Relaxed structures: PbB2GeO6

Biaxial strain was applied to PbB2GeO6 in the (0001) plane. Positive strain is tensile. Indices refer to the conventional cell of the ordered crystal (R-3). The atoms and the rest of the lattice relaxed, so that the only stress is the imposed one.

PbB2GeO6 (R-3), -3% biaxial strain in the (0001) plane, relaxed in PBEsol (GPAW):
{"group": "R-3", "cell": {"a": 4.662, "c": 17.23}, "sites": [["B", "6c", 0, 0, 0.227], ["Ge", "3b", 0, 0, 0.5], ["O", "18f", 0.0194, 0.3977, 0.8985], ["Pb", "3a", 0, 0, 0]]}

PbB2GeO6 (R-3), -1.5% biaxial strain in the (0001) plane, relaxed in PBEsol (GPAW):
{"group": "R-3", "cell": {"a": 4.734, "c": 16.891}, "sites": [["B", "6c", 0, 0, 0.2277], ["Ge", "3b", 0, 0, 0.5], ["O", "18f", 0.0202, 0.614, 0.8993], ["Pb", "3a", 0, 0, 0]]}

PbB2GeO6 (R-3), +1.5% biaxial strain in the (0001) plane, relaxed in PBEsol (GPAW):
{"group": "R-3", "cell": {"a": 4.878, "c": 16.207}, "sites": [["B", "6c", 0, 0, 0.2294], ["Ge", "3b", 0, 0, 0.5], ["O", "18f", 0.0223, 0.4224, 0.9011], ["Pb", "3a", 0, 0, 0]]}

PbB2GeO6 (R-3), +3% biaxial strain in the (0001) plane, relaxed in PBEsol (GPAW):
{"group": "R-3", "cell": {"a": 4.95, "c": 15.888}, "sites": [["B", "6c", 0, 0, 0.2301], ["Ge", "3b", 0, 0, 0.5], ["O", "18f", 0.0237, 0.4295, 0.9018], ["Pb", "3a", 0, 0, 0]]}

PbB2GeO6 (R-3), +3% biaxial strain in the (0001) plane, other dimensions held, relaxed in PBEsol (GPAW):
{"group": "R-3", "cell": {"a": 4.95, "c": 16.545}, "sites": [["B", "6c", 0, 0, 0.2283], ["Ge", "3b", 0, 0, 0.5], ["O", "18f", 0.0239, 0.4263, 0.8999], ["Pb", "3a", 0, 0, 0]]}
